TaNbWS6 (Cm)

The starting structure is that of WS2 (R3m), with 1/3 of the W replaced by Ta and 1/3 of the W replaced by Nb in one ordered arrangement.

The geometry is from PBE+D3(BJ) (420 eV cutoff) under symmetry constraints. Single-point runs followed with r2SCAN+rVV10.

Computing times, on virtual CPUs of a shared Intel Xeon (Granite Rapids) server
Method | k-points | One run
PBE+D3(BJ) | 10×5×10 | 2.9 min on 2 CPUs
r2SCAN+rVV10 | 10×5×10 | 3.8 min on 1 CPU
One run is the wall time to compute the 9-atom cell from scratch, at fixed geometry with those k-points, plus any analysis of its bands, orbitals and charges, which differs between methods.

The density of states is a broadened average over interpolated bands, and can be 20% or more from the value at the Fermi level itself. The orbitals' densities at the program's own Fermi level add up to more than the PBE+D3(BJ) density of states. Two such values in three are over 10% too low, and some by half. The formation energy's elemental references include the S8 molecule.

The crystal is monoclinic (Cm). Its primitive cell in fractional coordinates:
a, b, c = 3.251, 7.015, 7.752 Å; α, β, γ = 108.78°, 102.1°, 90°
S 0.6147 0.9685 0.2293
S 0.5 0.2575 0.0001
S 0.2843 0.3005 0.5686
S 0.1668 0.5966 0.3335
S 0.9452 0.6209 0.8903
S 0.8268 0.9184 0.6537
Nb 0.9939 0.9864 0.9878
Ta 0.6707 0.3398 0.3413
W 0.3351 0.6678 0.6702

Property | Method and value
Formation energy (eV/atom) | PBE+D3(BJ) gives −1.113
Volume per atom (Å³) | PBE+D3(BJ) gives 18.13
Density of states at E_F (states/eV per atom) | PBE+D3(BJ) gives 0.25, r2SCAN+rVV10 gives 0.18

It has no band gap in PBE+D3(BJ), and the states at the Fermi level are mainly Nb d, S p and Ta d.